Relaxed structures: Sc2InGaN4

In Sc2InGaN4, one N atom in 16 (next to 2 Ga and 4 Sc) was replaced by C or As. All runs used one cell of 32 atoms, in which the atoms and the lattice relaxed.

Sc2InGaN4 (Pmmm), relaxed in r2SCAN+D3(BJ):
{"group": "Pmmm", "cell": {"a": 3.133, "b": 4.51, "c": 6.302}, "sites": [["Ga", "1c", 0, 0, 0.5], ["In", "1a", 0, 0, 0], ["N", "1e", 0, 0.5, 0], ["N", "1g", 0, 0.5, 0.5], ["N", "2s", 0.5, 0, 0.2707], ["Sc", "2t", 0.5, 0.5, 0.257]]}

C substituting for N (next to 2 Ga and 4 Sc) in Sc2InGaN4 (Pmmm), 1 in 16, relaxed in r2SCAN:
{"group": "Fmm2", "cell": {"a": 12.655, "b": 12.698, "c": 9.07}, "sites": [["C", "4a", 0, 0, 0.9894], ["Ga", "4a", 0, 0, 0.2217], ["Ga", "4a", 0, 0, 0.7543], ["Ga", "8d", 0.2476, 0, 0.258], ["In", "8b", 0.25, 0.25, 0.2493], ["In", "8c", 0, 0.2488, 0.2497], ["N", "4a", 0, 0, 0.5247], ["N", "8b", 0.25, 0.25, 0.4998], ["N", "8c", 0, 0.2485, 0.4993], ["N", "8d", 0.2487, 0, 0.4942], ["N", "16e", 0.1232, 0.1134, 0.2494], ["N", "16e", 0.1298, 0.1187, 0.7495], ["Sc", "16e", 0.1236, 0.1203, 0.5019], ["Sc", "16e", 0.1277, 0.1239, 0.997]]}

C substituting for N (next to 2 Ga and 4 Sc) in Sc2InGaN4 (Pmmm), 1 in 16, relaxed in PBEsol:
{"group": "Fmm2", "cell": {"a": 12.6, "b": 12.646, "c": 9.033}, "sites": [["C", "4a", 0, 0, 0.9897], ["Ga", "4a", 0, 0, 0.2227], ["Ga", "4a", 0, 0, 0.7549], ["Ga", "8d", 0.2482, 0, 0.2525], ["In", "8b", 0.25, 0.25, 0.2496], ["In", "8c", 0, 0.2492, 0.2495], ["N", "4a", 0, 0, 0.5239], ["N", "8b", 0.25, 0.25, 0.0002], ["N", "8c", 0, 0.2486, 0.4994], ["N", "8d", 0.2489, 0, 0.4979], ["N", "16e", 0.1232, 0.1132, 0.25], ["N", "16e", 0.1297, 0.1184, 0.7499], ["Sc", "16e", 0.1236, 0.1204, 0.5012], ["Sc", "16e", 0.1277, 0.1241, 0.9971]]}

C substituting for N (next to 2 Ga and 4 Sc) in Sc2InGaN4 (Pmmm), 1 in 16, relaxed in r2SCAN+D3(BJ):
{"group": "Fmm2", "cell": {"a": 12.605, "b": 12.653, "c": 9.022}, "sites": [["C", "4a", 0, 0, 0.9909], ["Ga", "4a", 0, 0, 0.2244], ["Ga", "4a", 0, 0, 0.754], ["Ga", "8d", 0.2482, 0, 0.255], ["In", "8b", 0.25, 0.25, 0.2494], ["In", "8c", 0, 0.2492, 0.2496], ["N", "4a", 0, 0, 0.5219], ["N", "8b", 0.25, 0.25, 0.5], ["N", "8c", 0, 0.2486, 0.4994], ["N", "8d", 0.2488, 0, 0.4962], ["N", "16e", 0.1235, 0.1136, 0.2498], ["N", "16e", 0.1292, 0.1182, 0.7496], ["Sc", "16e", 0.1237, 0.1203, 0.5012], ["Sc", "16e", 0.1275, 0.1238, 0.9974]]}

As substituting for N (next to 2 Ga and 4 Sc) in Sc2InGaN4 (Pmmm), 1 in 16, relaxed in r2SCAN:
{"group": "Fmmm", "cell": {"a": 9.059, "b": 12.921, "c": 12.95}, "sites": [["As", "4a", 0, 0, 0], ["Ga", "8d", 0.25, 0, 0.25], ["Ga", "8g", 0.2319, 0, 0.5], ["In", "8e", 0.25, 0.25, 0], ["In", "8f", 0.25, 0.25, 0.25], ["N", "4b", 0, 0, 0.5], ["N", "8c", 0, 0.25, 0.25], ["N", "8h", 0, 0.2445, 0.5], ["N", "8i", 0, 0, 0.2538], ["N", "32p", 0.2471, 0.1176, 0.3719], ["Sc", "16m", 0, 0.1215, 0.3762], ["Sc", "16m", 0, 0.1306, 0.1375]]}

As substituting for N (next to 2 Ga and 4 Sc) in Sc2InGaN4 (Pmmm), 1 in 16, relaxed in PBEsol:
{"group": "Fmmm", "cell": {"a": 9.04, "b": 12.86, "c": 12.887}, "sites": [["As", "4a", 0, 0, 0], ["Ga", "8d", 0.25, 0, 0.25], ["Ga", "8g", 0.2308, 0, 0.5], ["In", "8e", 0.25, 0.25, 0], ["In", "8f", 0.25, 0.25, 0.25], ["N", "4b", 0, 0, 0.5], ["N", "8c", 0, 0.25, 0.25], ["N", "8h", 0, 0.2445, 0.5], ["N", "8i", 0, 0, 0.2539], ["N", "32p", 0.2475, 0.1172, 0.3721], ["Sc", "16m", 0, 0.1215, 0.3763], ["Sc", "16m", 0, 0.131, 0.1376]]}

As substituting for N (next to 2 Ga and 4 Sc) in Sc2InGaN4 (Pmmm), 1 in 16, relaxed in r2SCAN+D3(BJ):
{"group": "Fmmm", "cell": {"a": 9.027, "b": 12.867, "c": 12.893}, "sites": [["As", "4a", 0, 0, 0], ["Ga", "8d", 0.25, 0, 0.25], ["Ga", "8g", 0.2319, 0, 0.5], ["In", "8e", 0.25, 0.25, 0], ["In", "8f", 0.25, 0.25, 0.25], ["N", "4b", 0, 0, 0.5], ["N", "8c", 0, 0.25, 0.25], ["N", "8h", 0, 0.2448, 0.5], ["N", "8i", 0, 0, 0.2537], ["N", "32p", 0.2471, 0.1175, 0.372], ["Sc", "16m", 0, 0.1215, 0.3761], ["Sc", "16m", 0, 0.1307, 0.1373]]}
